Orthorhombic Nd3FeCo8Cd6 from first principles

The starting structure is that of SmCo3Ga2 (Cmmm), with Sm replaced by Nd, the Co on one of its sites replaced by Fe, and Ga replaced by Cd.

VASP relaxed the atoms and the lattice in PBE, with PBE PAW potentials (Fe_pv, Co, Cd, Nd_3), a 520 eV cutoff, Gaussian smearing of 0.1 eV and 3×3×6 k-points along the computed cell's own vectors. The spins are collinear and spin–orbit coupling is left out, so no moment has an orbital part. An atom's moment is the part within a sphere round it, so the atoms' moments needn't add up to the cell's. In a test, such moments on V to Ni lay typically 0.2 to 0.4 μB from measured ordered moments. In a test, a search of spin orders like the one below ended with antiparallel spins for three in four known antiferromagnets, and with parallel ones for seven in eight ferromagnets.

Computing times, on virtual CPUs of a shared Intel Xeon server
Method | k-points | Work | Runs | Total CPU time
PBE (VASP) | 3×3×6 | 1 cell of 18 atoms, relaxed | 4 | 7.7 h
A total includes any relaxation, mostly from another method's geometry, and further runs for band edges, spin states, other properties or references, whose cells and meshes can differ.

The 4f electrons of Nd are frozen in the core, as in Nd³⁺, so no computed moment includes theirs. By Hund's rules the free ion has 3.27 μB, from spin and orbit together, and a crystal's field can lower that. The PBE formation energy is against the pure elements, each relaxed by the same method, and has no fitted corrections. In a test on known compounds, such values lay typically 0.05 eV per atom from measured enthalpies, and over 0.18 in one case of ten.

Net spin moment of the 18-atom cell, without the 4f electrons of Nd: PBE gives 11.82 μB
Formation energy: PBE gives 0.058 eV/atom
Volume: PBE gives 17.89 Å³ per atom

In PBE the state given has parallel spins, and no gap or one of under 0.1 eV. Its spins started with sizes of 3 μB on Fe and 2.5 μB on Co. The crystal was first relaxed from a start with parallel spins, and two other patterns of signs were then tried at that geometry. The first state is the one given. The nearest other had antiparallel spins that don't cancel, with a net moment of 5.83 μB for this cell, and lay 73 meV per atom of Co or Fe above it. An order that wasn't tried may lie lower. The relaxation kept the symmetry of the atoms and their starting spins. Any distortions of under 0.02 Å were then averaged out.

As the formation energy is positive, the crystal is unstable against its elements in this method.

The crystal is orthorhombic (Cmmm). Its 18-atom cell in extended XYZ format, in Å:
18
Lattice="4.5905 -7.9296 0 4.5905 7.9296 0 0 0 4.4225" pbc="T T T"
Fe 0 0 0
Co 2.295 3.965 0
Co 2.295 -3.965 0
Co 4.591 3.142 0
Co 1.904 -1.552 0
Co 7.277 -1.552 0
Co 4.591 -3.142 0
Co 1.904 1.552 0
Co 7.277 1.552 0
Cd 1.787 0 2.211
Cd 6.007 -2.466 2.211
Cd 6.007 2.466 2.211
Cd 7.394 0 2.211
Cd 3.174 2.466 2.211
Cd 3.174 -2.466 2.211
Nd 4.591 0 0
Nd 4.591 5.304 2.211
Nd 4.591 -5.304 2.211

Spin moments in μB, without the 4f electrons of Nd, in the same order of atoms:
PBE: 2.59 1.57 1.57 1.28 1.24 1.24 1.28 1.24 1.24 −0.03 −0.03 −0.03 −0.03 −0.03 −0.03 −0.15 −0.14 −0.14